Relaxed structures: Hf4Se7Te

Biaxial strain was applied to Hf4Se7Te in the (0001) plane. Positive strain is tensile. The atoms and the rest of the lattice relaxed, so that the only stress is the imposed one.

Hf4Se7Te (P3m1), -1.5% biaxial strain in the (0001) plane, relaxed in r2SCAN+D3(BJ):
{"group": "P3m1", "cell": {"a": 3.718, "c": 25.333}, "sites": [["Hf", "1b", "1/3", "2/3", 0.0089], ["Hf", "1b", "1/3", "2/3", 0.2527], ["Hf", "1b", "1/3", "2/3", 0.4986], ["Hf", "1b", "1/3", "2/3", 0.7445], ["Se", "1a", 0, 0, 0.1906], ["Se", "1a", 0, 0, 0.4366], ["Se", "1a", 0, 0, 0.6826], ["Se", "1c", "2/3", "1/3", 0.0692], ["Se", "1c", "2/3", "1/3", 0.3147], ["Se", "1c", "2/3", "1/3", 0.5606], ["Se", "1c", "2/3", "1/3", 0.8067], ["Te", "1a", 0, 0, 0.9343]]}

Hf4Se7Te (P3m1), -1.5% biaxial strain in the (0001) plane, relaxed in rVV10:
{"group": "P3m1", "cell": {"a": 3.761, "c": 25.35}, "sites": [["Hf", "1b", "1/3", "2/3", 0.0092], ["Hf", "1b", "1/3", "2/3", 0.253], ["Hf", "1b", "1/3", "2/3", 0.4985], ["Hf", "1b", "1/3", "2/3", 0.7442], ["Se", "1a", 0, 0, 0.1896], ["Se", "1a", 0, 0, 0.4353], ["Se", "1a", 0, 0, 0.6811], ["Se", "1c", "2/3", "1/3", 0.0706], ["Se", "1c", "2/3", "1/3", 0.3161], ["Se", "1c", "2/3", "1/3", 0.5618], ["Se", "1c", "2/3", "1/3", 0.8076], ["Te", "1a", 0, 0, 0.9329]]}

Hf4Se7Te (P3m1), -3% biaxial strain in the (0001) plane, relaxed in r2SCAN+D3(BJ):
{"group": "P3m1", "cell": {"a": 3.661, "c": 25.499}, "sites": [["Hf", "1b", "1/3", "2/3", 0.0092], ["Hf", "1b", "1/3", "2/3", 0.2528], ["Hf", "1b", "1/3", "2/3", 0.4985], ["Hf", "1b", "1/3", "2/3", 0.7443], ["Se", "1a", 0, 0, 0.1901], ["Se", "1a", 0, 0, 0.436], ["Se", "1a", 0, 0, 0.6818], ["Se", "1c", "2/3", "1/3", 0.0701], ["Se", "1c", "2/3", "1/3", 0.3153], ["Se", "1c", "2/3", "1/3", 0.5611], ["Se", "1c", "2/3", "1/3", 0.807], ["Te", "1a", 0, 0, 0.9337]]}

Hf4Se7Te (P3m1), -3% biaxial strain in the (0001) plane, relaxed in rVV10:
{"group": "P3m1", "cell": {"a": 3.703, "c": 25.554}, "sites": [["Hf", "1b", "1/3", "2/3", 0.0095], ["Hf", "1b", "1/3", "2/3", 0.2531], ["Hf", "1b", "1/3", "2/3", 0.4985], ["Hf", "1b", "1/3", "2/3", 0.7439], ["Se", "1a", 0, 0, 0.1893], ["Se", "1a", 0, 0, 0.4348], ["Se", "1a", 0, 0, 0.6804], ["Se", "1c", "2/3", "1/3", 0.0715], ["Se", "1c", "2/3", "1/3", 0.3166], ["Se", "1c", "2/3", "1/3", 0.5621], ["Se", "1c", "2/3", "1/3", 0.8078], ["Te", "1a", 0, 0, 0.9324]]}

Hf4Se7Te (P3m1), -4.5% biaxial strain in the (0001) plane, relaxed in r2SCAN+D3(BJ):
{"group": "P3m1", "cell": {"a": 3.604, "c": 25.655}, "sites": [["Hf", "1b", "1/3", "2/3", 0.0095], ["Hf", "1b", "1/3", "2/3", 0.2529], ["Hf", "1b", "1/3", "2/3", 0.4985], ["Hf", "1b", "1/3", "2/3", 0.744], ["Se", "1a", 0, 0, 0.1897], ["Se", "1a", 0, 0, 0.4354], ["Se", "1a", 0, 0, 0.6811], ["Se", "1c", "2/3", "1/3", 0.071], ["Se", "1c", "2/3", "1/3", 0.3159], ["Se", "1c", "2/3", "1/3", 0.5615], ["Se", "1c", "2/3", "1/3", 0.8073], ["Te", "1a", 0, 0, 0.9332]]}

Hf4Se7Te (P3m1), -4.5% biaxial strain in the (0001) plane, relaxed in rVV10:
{"group": "P3m1", "cell": {"a": 3.646, "c": 25.744}, "sites": [["Hf", "1b", "1/3", "2/3", 0.0096], ["Hf", "1b", "1/3", "2/3", 0.2531], ["Hf", "1b", "1/3", "2/3", 0.4985], ["Hf", "1b", "1/3", "2/3", 0.7438], ["Se", "1a", 0, 0, 0.1888], ["Se", "1a", 0, 0, 0.4343], ["Se", "1a", 0, 0, 0.6798], ["Se", "1c", "2/3", "1/3", 0.0721], ["Se", "1c", "2/3", "1/3", 0.3171], ["Se", "1c", "2/3", "1/3", 0.5626], ["Se", "1c", "2/3", "1/3", 0.8082], ["Te", "1a", 0, 0, 0.9321]]}

Hf4Se7Te (P3m1), -4.5% biaxial strain in the (0001) plane, other dimensions held, relaxed in r2SCAN+D3(BJ):
{"group": "P3m1", "cell": {"a": 3.604, "c": 25.171}, "sites": [["Hf", "1b", "1/3", "2/3", 0.0094], ["Hf", "1b", "1/3", "2/3", 0.253], ["Hf", "1b", "1/3", "2/3", 0.4985], ["Hf", "1b", "1/3", "2/3", 0.744], ["Se", "1a", 0, 0, 0.1888], ["Se", "1a", 0, 0, 0.4344], ["Se", "1a", 0, 0, 0.68], ["Se", "1c", "2/3", "1/3", 0.0719], ["Se", "1c", "2/3", "1/3", 0.317], ["Se", "1c", "2/3", "1/3", 0.5626], ["Se", "1c", "2/3", "1/3", 0.8084], ["Te", "1a", 0, 0, 0.9319]]}

Hf4Se7Te (P3m1), -4.5% biaxial strain in the (0001) plane, other dimensions held, relaxed in rVV10:
{"group": "P3m1", "cell": {"a": 3.646, "c": 25.141}, "sites": [["Hf", "1b", "1/3", "2/3", 0.0095], ["Hf", "1b", "1/3", "2/3", 0.2532], ["Hf", "1b", "1/3", "2/3", 0.4985], ["Hf", "1b", "1/3", "2/3", 0.7439], ["Se", "1a", 0, 0, 0.1876], ["Se", "1a", 0, 0, 0.4331], ["Se", "1a", 0, 0, 0.6786], ["Se", "1c", "2/3", "1/3", 0.0733], ["Se", "1c", "2/3", "1/3", 0.3184], ["Se", "1c", "2/3", "1/3", 0.5639], ["Se", "1c", "2/3", "1/3", 0.8095], ["Te", "1a", 0, 0, 0.9305]]}
